Relaxed structures: Mo5RuAl2

Biaxial strain was applied to Mo5RuAl2 in the (110) plane. Positive strain is tensile. The atoms and the rest of the lattice relaxed, so that the only stress is the imposed one.

Mo5RuAl2 (P-4m2), -1.6% biaxial strain in the (110) plane, relaxed in PBEsol (GPAW):
{"group": "C222", "cell": {"a": 6.806, "b": 7.008, "c": 4.837}, "sites": [["Al", "4k", 0.25, 0.25, 0.7583], ["Mo", "2d", 0, 0, 0.5], ["Mo", "8l", 0.1258, 0.3751, 0.255], ["Ru", "2a", 0, 0, 0]]}

Mo5RuAl2 (P-4m2), -0.8% biaxial strain in the (110) plane, relaxed in PBEsol (GPAW):
{"group": "C222", "cell": {"a": 6.861, "b": 6.962, "c": 4.877}, "sites": [["Al", "4k", 0.25, 0.25, 0.7588], ["Mo", "2d", 0, 0, 0.5], ["Mo", "8l", 0.1257, 0.3748, 0.2554], ["Ru", "2a", 0, 0, 0]]}

Mo5RuAl2 (P-4m2), +0.8% biaxial strain in the (110) plane, relaxed in PBEsol (GPAW):
{"group": "C222", "cell": {"a": 6.874, "b": 6.972, "c": 4.955}, "sites": [["Al", "4k", 0.25, 0.25, 0.24], ["Mo", "2d", 0, 0, 0.5], ["Mo", "8l", 0.1258, 0.3747, 0.7439], ["Ru", "2a", 0, 0, 0]]}

Mo5RuAl2 (P-4m2), +1.6% biaxial strain in the (110) plane, relaxed in PBEsol (GPAW):
{"group": "C222", "cell": {"a": 6.833, "b": 7.027, "c": 4.995}, "sites": [["Al", "4k", 0.25, 0.25, 0.2394], ["Mo", "2d", 0, 0, 0.5], ["Mo", "8l", 0.1261, 0.3749, 0.7434], ["Ru", "2a", 0, 0, 0]]}

Mo5RuAl2 (P-4m2), +1.6% biaxial strain in the (110) plane, other dimensions held, relaxed in PBEsol (GPAW):
{"group": "C222", "cell": {"a": 6.917, "b": 7.027, "c": 4.995}, "sites": [["Al", "4k", 0.25, 0.25, 0.2395], ["Mo", "2d", 0, 0, 0.5], ["Mo", "8l", 0.1259, 0.3747, 0.7433], ["Ru", "2a", 0, 0, 0]]}
